Crystal record: Si2CrMo2N5 (R3m)

This crystal was derived from Ti2VMo2N5 (R3m; itself made from TiN by substitution) by replacing Ti by Si, then replacing V by Cr.

PBEsol: plane-wave DFT (our DFT code), gave the structure
HSE06: hybrid DFT (our DFT code), at the PBEsol geometry

Computing times, on virtual CPUs of a shared Intel Xeon (Granite Rapids) server
Method | k-points | One run
PBEsol (our DFT code) | 12×12×12 | 2.2 min on 6 CPUs
r2SCAN (our DFT code) | 12×12×12 | 2.1 min on 6 CPUs
HSE06 (our DFT code) | 7×7×7 | 3.2 min on 8 CPUs
One run is the wall time to compute the 10-atom cell from scratch, at fixed geometry with those k-points, plus any analysis of its bands, orbitals and charges, which differs between methods.

A machine-learned potential finds that this structure, once disturbed, distorts and gains at least 84 meV per atom. The density of states is a broadened average over interpolated bands, and can be 20% or more from the value at the Fermi level itself. Bulk Si2CrMo2N5 was computed with parallel spins. At its relaxed geometry under PBEsol, the lower of two antiparallel starts ends about 120 meV per magnetic atom lower, so the moment, gap and stability given are not the ground state's.

Method | Formation energy (eV/atom) | Spin moment per atom (μB) | Volume per atom (Å³) | Density of states at E_F (states/eV per atom)
PBEsol | −0.472 | 0.21 | 8.73 | 0.45
HSE06 | n/a | 0.26 | n/a | n/a

It has no band gap in PBEsol, and the states at the Fermi level are mainly Cr d and Mo d. In Quantum ESPRESSO, PBEsol converged to another spin state. Local-orbital PBEsol in the program SIESTA disagrees on the formation energy, giving −0.690 eV/atom. PBE in the program Quantum ESPRESSO disagrees on the spin moment per atom, giving 0.00 μB.

At 0 K, the machine-learned potential PET-OMat-S finds it unstable, with imaginary vibration at the zone centre (down to 72i cm⁻¹).

The crystal is trigonal (R3m). Its primitive cell in extended XYZ format, in Å:
10
Lattice="0 -1.3843 2.3977 0 -1.3843 -2.3977 13.1536 1.3843 -0.7992" pbc="T T T"
N 11.543 0 0
N 9.483 -1.384 -0.799
N 6.745 0 -1.598
N 3.604 0 0
N 1.551 -1.384 -0.799
Si 10.446 0 -1.598
Si 2.625 -1.384 0.799
Cr 7.899 0 0
Mo 13.111 -1.384 -0.799
Mo 5.338 -1.384 -0.799